Relaxed structures: Cu2CdSiSeTe3

A uniaxial stress strained Cu2CdSiSeTe3 along [100]. Positive strain is tensile. Indices refer to the conventional cell of the ordered crystal (Cm). On the tetragonal axes of the simpler crystal in which Se and Te aren't told apart, [100] is of the type <110>. The atoms and the rest of the lattice relaxed, so that the only stress is the imposed one.

Cu2CdSiSeTe3 (Cm), relaxed in HSE06:
{"group": "Cm", "cell": {"a": 8.548, "b": 8.605, "c": 7.183, "beta": 125.7}, "sites": [["Cd", "2a", 0.0139, 0.5, 0.5196], ["Cu", "4b", 0.001, 0.2369, 0.9999], ["Se", "2a", 0.4043, 0.5, 0.7668], ["Si", "2a", 0.4964, 0.5, 0.5205], ["Te", "2a", 0.3617, 0, 0.7837], ["Te", "4b", 0.3716, 0.2717, 0.2482]]}

Cu2CdSiSeTe3 (Cm), relaxed in r2SCAN+SOC:
{"group": "Cm", "cell": {"a": 8.536, "b": 8.568, "c": 7.16, "beta": 125.8}, "sites": [["Cd", "2a", 0.0159, 0.5, 0.5209], ["Cu", "4b", 0.0007, 0.2375, 0.0001], ["Se", "2a", 0.4061, 0.5, 0.7723], ["Si", "2a", 0.4956, 0.5, 0.5205], ["Te", "2a", 0.3645, 0, 0.7856], ["Te", "4b", 0.369, 0.2701, 0.2436]]}

Cu2CdSiSeTe3 (Cm), relaxed in HISS:
{"group": "Cm", "cell": {"a": 8.499, "b": 8.569, "c": 7.164, "beta": 125.61}, "sites": [["Cd", "2a", 0.0139, 0.5, 0.5192], ["Cu", "4b", 0.0006, 0.2367, 0.9996], ["Se", "2a", 0.4037, 0.5, 0.765], ["Si", "2a", 0.4966, 0.5, 0.5206], ["Te", "2a", 0.3611, 0, 0.7821], ["Te", "4b", 0.3725, 0.2719, 0.2503]]}

Cu2CdSiSeTe3 (Cm), -1% uniaxial strain along [100], relaxed in HSE06:
{"group": "Cm", "cell": {"a": 8.462, "b": 8.606, "c": 7.188, "beta": 125.26}, "sites": [["Cd", "2a", 0.0131, 0.5, 0.5184], ["Cu", "4b", 0.0004, 0.2367, 0.9985], ["Se", "2a", 0.4039, 0.5, 0.7672], ["Si", "2a", 0.4963, 0.5, 0.5203], ["Te", "2a", 0.3627, 0, 0.7846], ["Te", "4b", 0.3724, 0.2718, 0.2496]]}

Cu2CdSiSeTe3 (Cm), -1% uniaxial strain along [100], relaxed in PBEsol:
{"group": "Cm", "cell": {"a": 8.378, "b": 8.491, "c": 7.105, "beta": 125.34}, "sites": [["Cd", "2a", 0.0139, 0.5, 0.5199], ["Cu", "4b", 0.001, 0.2368, 0.9982], ["Se", "2a", 0.4045, 0.5, 0.7758], ["Si", "2a", 0.4949, 0.5, 0.52], ["Te", "2a", 0.3675, 0, 0.7899], ["Te", "4b", 0.3694, 0.2689, 0.2423]]}

Cu2CdSiSeTe3 (Cm), -1% uniaxial strain along [100], relaxed in r2SCAN:
{"group": "Cm", "cell": {"a": 8.452, "b": 8.568, "c": 7.163, "beta": 125.38}, "sites": [["Cd", "2a", 0.0149, 0.5, 0.5196], ["Cu", "4b", 0.0002, 0.2374, 0.9988], ["Se", "2a", 0.4058, 0.5, 0.7727], ["Si", "2a", 0.4956, 0.5, 0.5202], ["Te", "2a", 0.3651, 0, 0.7865], ["Te", "4b", 0.3698, 0.2703, 0.245]]}

Cu2CdSiSeTe3 (Cm), -1% uniaxial strain along [100], relaxed in r2SCAN+SOC:
{"group": "Cm", "cell": {"a": 8.451, "b": 8.568, "c": 7.166, "beta": 125.35}, "sites": [["Cd", "2a", 0.015, 0.5, 0.5196], ["Cu", "4b", 0.0002, 0.2373, 0.9988], ["Se", "2a", 0.4057, 0.5, 0.7728], ["Si", "2a", 0.4955, 0.5, 0.5203], ["Te", "2a", 0.3653, 0, 0.7866], ["Te", "4b", 0.3698, 0.2702, 0.245]]}

Cu2CdSiSeTe3 (Cm), -1% uniaxial strain along [100], relaxed in HISS:
{"group": "Cm", "cell": {"a": 8.414, "b": 8.57, "c": 7.168, "beta": 125.17}, "sites": [["Cd", "2a", 0.0131, 0.5, 0.5179], ["Cu", "4b", 0, 0.2366, 0.9982], ["Se", "2a", 0.4033, 0.5, 0.7656], ["Si", "2a", 0.4966, 0.5, 0.5205], ["Te", "2a", 0.3621, 0, 0.783], ["Te", "4b", 0.3732, 0.2721, 0.2516]]}

Cu2CdSiSeTe3 (Cm), -2% uniaxial strain along [100], relaxed in HSE06:
{"group": "Cm", "cell": {"a": 8.377, "b": 8.606, "c": 7.192, "beta": 124.82}, "sites": [["Cd", "2a", 0.0121, 0.5, 0.517], ["Cu", "4b", 0.4998, 0.2634, 0.9971], ["Se", "2a", 0.4035, 0.5, 0.7678], ["Si", "2a", 0.4964, 0.5, 0.5202], ["Te", "2a", 0.3636, 0, 0.7856], ["Te", "4b", 0.3731, 0.272, 0.251]]}

Cu2CdSiSeTe3 (Cm), -2% uniaxial strain along [100], relaxed in PBEsol:
{"group": "Cm", "cell": {"a": 8.293, "b": 8.491, "c": 7.112, "beta": 124.9}, "sites": [["Cd", "2a", 0.013, 0.5, 0.5186], ["Cu", "4b", 0.0004, 0.2366, 0.9968], ["Se", "2a", 0.4042, 0.5, 0.7762], ["Si", "2a", 0.4948, 0.5, 0.5198], ["Te", "2a", 0.3683, 0, 0.7909], ["Te", "4b", 0.3702, 0.269, 0.2438]]}

Cu2CdSiSeTe3 (Cm), -2% uniaxial strain along [100], relaxed in r2SCAN:
{"group": "Cm", "cell": {"a": 8.366, "b": 8.569, "c": 7.168, "beta": 124.94}, "sites": [["Cd", "2a", 0.0138, 0.5, 0.518], ["Cu", "4b", 0.4997, 0.2628, 0.9975], ["Se", "2a", 0.4054, 0.5, 0.7732], ["Si", "2a", 0.4956, 0.5, 0.5201], ["Te", "2a", 0.3661, 0, 0.7876], ["Te", "4b", 0.3706, 0.2705, 0.2464]]}

Cu2CdSiSeTe3 (Cm), -2% uniaxial strain along [100], relaxed in r2SCAN+SOC:
{"group": "Cm", "cell": {"a": 8.366, "b": 8.569, "c": 7.171, "beta": 124.91}, "sites": [["Cd", "2a", 0.0139, 0.5, 0.5181], ["Cu", "4b", 0.4996, 0.2629, 0.9974], ["Se", "2a", 0.4053, 0.5, 0.7732], ["Si", "2a", 0.4956, 0.5, 0.5202], ["Te", "2a", 0.3663, 0, 0.7876], ["Te", "4b", 0.3706, 0.2704, 0.2464]]}

Cu2CdSiSeTe3 (Cm), -2% uniaxial strain along [100], relaxed in HISS:
{"group": "Cm", "cell": {"a": 8.329, "b": 8.571, "c": 7.172, "beta": 124.74}, "sites": [["Cd", "2a", 0.0123, 0.5, 0.5167], ["Cu", "4b", 0.4993, 0.2636, 0.9968], ["Se", "2a", 0.403, 0.5, 0.7661], ["Si", "2a", 0.4967, 0.5, 0.5203], ["Te", "2a", 0.3631, 0, 0.784], ["Te", "4b", 0.3739, 0.2722, 0.253]]}

Cu2CdSiSeTe3 (Cm), -3% uniaxial strain along [100], relaxed in HSE06:
{"group": "Cm", "cell": {"a": 8.291, "b": 8.609, "c": 7.197, "beta": 124.39}, "sites": [["Cd", "2a", 0.0112, 0.5, 0.5156], ["Cu", "4b", 0.4991, 0.2636, 0.9956], ["Se", "2a", 0.4031, 0.5, 0.7683], ["Si", "2a", 0.4965, 0.5, 0.5202], ["Te", "2a", 0.3647, 0, 0.7866], ["Te", "4b", 0.3739, 0.2722, 0.2525]]}

Cu2CdSiSeTe3 (Cm), -3% uniaxial strain along [100], relaxed in PBEsol:
{"group": "Cm", "cell": {"a": 8.208, "b": 8.493, "c": 7.119, "beta": 124.46}, "sites": [["Cd", "2a", 0.0119, 0.5, 0.5169], ["Cu", "4b", 0.4998, 0.2635, 0.9954], ["Se", "2a", 0.4039, 0.5, 0.7767], ["Si", "2a", 0.4948, 0.5, 0.5198], ["Te", "2a", 0.3692, 0, 0.7919], ["Te", "4b", 0.3711, 0.2692, 0.2453]]}

Cu2CdSiSeTe3 (Cm), -3% uniaxial strain along [100], relaxed in r2SCAN:
{"group": "Cm", "cell": {"a": 8.281, "b": 8.571, "c": 7.174, "beta": 124.5}, "sites": [["Cd", "2a", 0.0126, 0.5, 0.5163], ["Cu", "4b", 0.4991, 0.263, 0.996], ["Se", "2a", 0.4049, 0.5, 0.7736], ["Si", "2a", 0.4956, 0.5, 0.5202], ["Te", "2a", 0.3671, 0, 0.7887], ["Te", "4b", 0.3715, 0.2708, 0.2479]]}

Cu2CdSiSeTe3 (Cm), -3% uniaxial strain along [100], relaxed in r2SCAN+SOC:
{"group": "Cm", "cell": {"a": 8.28, "b": 8.571, "c": 7.177, "beta": 124.48}, "sites": [["Cd", "2a", 0.0128, 0.5, 0.5164], ["Cu", "4b", 0.499, 0.2631, 0.9959], ["Se", "2a", 0.4049, 0.5, 0.7738], ["Si", "2a", 0.4957, 0.5, 0.5202], ["Te", "2a", 0.3673, 0, 0.7887], ["Te", "4b", 0.3714, 0.2706, 0.2479]]}

Cu2CdSiSeTe3 (Cm), -3% uniaxial strain along [100], relaxed in HISS:
{"group": "Cm", "cell": {"a": 8.244, "b": 8.573, "c": 7.176, "beta": 124.3}, "sites": [["Cd", "2a", 0.0113, 0.5, 0.5152], ["Cu", "4b", 0.4987, 0.2638, 0.9953], ["Se", "2a", 0.4025, 0.5, 0.7667], ["Si", "2a", 0.4967, 0.5, 0.5204], ["Te", "2a", 0.3641, 0, 0.7849], ["Te", "4b", 0.3748, 0.2725, 0.2545]]}

Cu2CdSiSeTe3 (Cm), -3% uniaxial strain along [100], other dimensions held, relaxed in HSE06:
{"group": "Cm", "cell": {"a": 8.291, "b": 8.604, "c": 7.111, "beta": 124.88}, "sites": [["Cd", "2a", 0.0111, 0.5, 0.516], ["Cu", "4b", 0.4993, 0.2638, 0.9951], ["Se", "2a", 0.4034, 0.5, 0.7696], ["Si", "2a", 0.4962, 0.5, 0.5201], ["Te", "2a", 0.3653, 0, 0.7885], ["Te", "4b", 0.3735, 0.2719, 0.2511]]}

Cu2CdSiSeTe3 (Cm), -3% uniaxial strain along [100], other dimensions held, relaxed in PBEsol:
{"group": "Cm", "cell": {"a": 8.208, "b": 8.489, "c": 7.026, "beta": 124.96}, "sites": [["Cd", "2a", 0.0111, 0.5, 0.5173], ["Cu", "4b", 0.0004, 0.2364, 0.9948], ["Se", "2a", 0.4036, 0.5, 0.7776], ["Si", "2a", 0.4941, 0.5, 0.5197], ["Te", "2a", 0.3692, 0, 0.7937], ["Te", "4b", 0.3713, 0.269, 0.2444]]}

Cu2CdSiSeTe3 (Cm), -3% uniaxial strain along [100], other dimensions held, relaxed in r2SCAN:
{"group": "Cm", "cell": {"a": 8.281, "b": 8.568, "c": 7.084, "beta": 125.0}, "sites": [["Cd", "2a", 0.0125, 0.5, 0.5168], ["Cu", "4b", 0.4993, 0.263, 0.9955], ["Se", "2a", 0.4053, 0.5, 0.775], ["Si", "2a", 0.4951, 0.5, 0.52], ["Te", "2a", 0.3672, 0, 0.79], ["Te", "4b", 0.3714, 0.2706, 0.2469]]}

Cu2CdSiSeTe3 (Cm), -3% uniaxial strain along [100], other dimensions held, relaxed in r2SCAN+SOC:
{"group": "Cm", "cell": {"a": 8.28, "b": 8.568, "c": 7.087, "beta": 124.98}, "sites": [["Cd", "2a", 0.0128, 0.5, 0.5168], ["Cu", "4b", 0.4991, 0.2631, 0.9954], ["Se", "2a", 0.4052, 0.5, 0.7751], ["Si", "2a", 0.4953, 0.5, 0.5201], ["Te", "2a", 0.3676, 0, 0.79], ["Te", "4b", 0.3712, 0.2704, 0.2469]]}

Cu2CdSiSeTe3 (Cm), -3% uniaxial strain along [100], other dimensions held, relaxed in HISS:
{"group": "Cm", "cell": {"a": 8.244, "b": 8.57, "c": 7.092, "beta": 124.78}, "sites": [["Cd", "2a", 0.0112, 0.5, 0.5156], ["Cu", "4b", 0.4988, 0.2638, 0.9948], ["Se", "2a", 0.4029, 0.5, 0.7682], ["Si", "2a", 0.4965, 0.5, 0.5203], ["Te", "2a", 0.3647, 0, 0.7868], ["Te", "4b", 0.3743, 0.2722, 0.2531]]}
